Tetragonal Ag2InBSe4 from first principles

The starting structure is a calculated one, made by putting other elements into a structure from the Materials Project or the Crystallography Open Database and relaxing it with the learned potential PET-OMat.

Method
r2SCAN: meta-GGA DFT (VASP), gave the structure
HSE06: hybrid DFT (VASP), at the r2SCAN geometry
PBEsol: plane-wave DFT (VASP), relaxed for itself
PET-OMat-S: machine-learned potential, relaxed for itself

Computing times, on virtual CPUs of a shared Intel Xeon server
Method | k-points | One run
r2SCAN (VASP) | 10×10×10 | not given
r2SCAN (GPAW) | 10×10×10 | 11 min on 8 CPUs
PBEsol (VASP) | 10×10×10 | not given
LAK (VASP) | 10×10×10 | not given
SCAN+rVV10 (VASP) | 10×10×10 | not given
HSE06 (VASP) | 5×5×5 | not given
PET-OMat-S | n/a | under 1 s on 1 CPU
One run is the wall time to compute the 8-atom cell from scratch, at fixed geometry with those k-points, plus any analysis of its bands, orbitals and charges, which differs between methods.

Structure
The crystal is tetragonal (I-4). Its primitive cell in extended XYZ format, in Å:
8
Lattice="-2.9619 2.9619 5.3499 2.9619 -2.9619 5.3499 2.9619 2.9619 -5.3499" pbc="T T T"
B 0 2.962 2.675
Se -1.222 1.734 3.824
Se 1.734 1.222 6.876
Se 4.184 1.228 -1.526
Se 1.228 1.739 1.526
Ag 0 0 0
Ag 2.962 0 2.675
In 0 0 5.35

In has 4 Se at 2.61 Å; Ag has 4 Se at 2.62 to 2.71 Å; B has 4 Se at 2.08 Å.

Properties
Property | r2SCAN | HSE06 | PBEsol | PET-OMat-S
Band gap (eV) | 0.92 | 1.53 | 0.46 | n/a
Formation energy (eV/atom) | −0.326 | n/a | −0.212 | −0.241
Volume per atom (Å³) | 23.47 | n/a | 22.83 | 24.15
Bulk modulus (GPa) | n/a | n/a | n/a | 54
Harmonic-mean electron mass (m_e) | 0.113 | n/a | 0.074 | n/a
Harmonic-mean hole mass (m_e) | 0.68 | n/a | 0.61 | n/a

In r2SCAN the gap is indirect; the valence edge is mainly Se p and Ag d; the conduction edge is mainly Se s, Ag s and In s.

Stability
At 0 K, PET-OMat-S finds no imaginary vibration in a supercell of 64 atoms.